Relaxed structures: Si

Films of Si with (001) faces were cut to different thicknesses. Hydrogen caps every broken bond. The in-plane lattice was held at the bulk's, and all atoms relaxed.

The (001) surface of Si (Fd-3m), 21.7 Å film, hydrogen-capped, relaxed in PBEsol (GPAW):
20
Lattice="3.8469 0 0 0 3.8469 0 0 0 35.0814" pbc="T T F"
H 0 1.158 6.443
H 0 2.689 6.443
Si 0 0 7.376
Si 1.923 0 8.713
Si 1.923 1.923 10.071
Si 0 1.923 11.428
Si 0 0 12.786
Si 1.923 0 14.144
Si 1.923 1.923 15.503
Si 0 1.923 16.861
Si 0 0 18.22
Si 1.923 0 19.579
Si 1.923 1.923 20.937
Si 0 1.923 22.296
Si 0 0 23.653
Si 1.923 0 25.01
Si 1.923 1.923 26.369
Si 0 1.923 27.705
H 0 0.766 28.639
H 0 3.081 28.639
